Relaxed structures: Be2Zn3Se5

In Be2Zn3Se5, every Be atom was replaced by Mg or Hg. Each began in the structure of Be2Zn3Se5, and the atoms and the lattice relaxed within its symmetry.

Be2Zn3Se5 (R3m), relaxed in LDA (VASP):
{"group": "R3m", "cell": {"a": 3.811, "c": 46.878}, "sites": [["Be", "3a", 0, 0, 0.4028], ["Be", "3a", 0, 0, 0.7974], ["Se", "3a", 0, 0, 0.0554], ["Se", "3a", 0, 0, 0.2478], ["Se", "3a", 0, 0, 0.4499], ["Se", "3a", 0, 0, 0.6514], ["Se", "3a", 0, 0, 0.8442], ["Zn", "3a", 0, 0, 0.0041], ["Zn", "3a", 0, 0, 0.1967], ["Zn", "3a", 0, 0, 0.6003]]}

Mg2Zn3Se5 (R3m), relaxed in r2SCAN (our DFT code):
{"group": "R3m", "cell": {"a": 4.078, "c": 50.198}, "sites": [["Mg", "3a", 0, 0, 0.3985], ["Mg", "3a", 0, 0, 0.8018], ["Se", "3a", 0, 0, 0.0467], ["Se", "3a", 0, 0, 0.2512], ["Se", "3a", 0, 0, 0.4497], ["Se", "3a", 0, 0, 0.6489], ["Se", "3a", 0, 0, 0.8531], ["Zn", "3a", 0, 0, 0.2023], ["Zn", "3a", 0, 0, 0.6], ["Zn", "3a", 0, 0, 0.9978]]}

Mg2Zn3Se5 (R3m), relaxed in LDA (VASP):
{"group": "R3m", "cell": {"a": 4.017, "c": 49.599}, "sites": [["Mg", "3a", 0, 0, 0.1978], ["Mg", "3a", 0, 0, 0.6016], ["Se", "3a", 0, 0, 0.1464], ["Se", "3a", 0, 0, 0.3513], ["Se", "3a", 0, 0, 0.5504], ["Se", "3a", 0, 0, 0.7488], ["Se", "3a", 0, 0, 0.9538], ["Zn", "3a", 0, 0, 0.0025], ["Zn", "3a", 0, 0, 0.4], ["Zn", "3a", 0, 0, 0.7975]]}
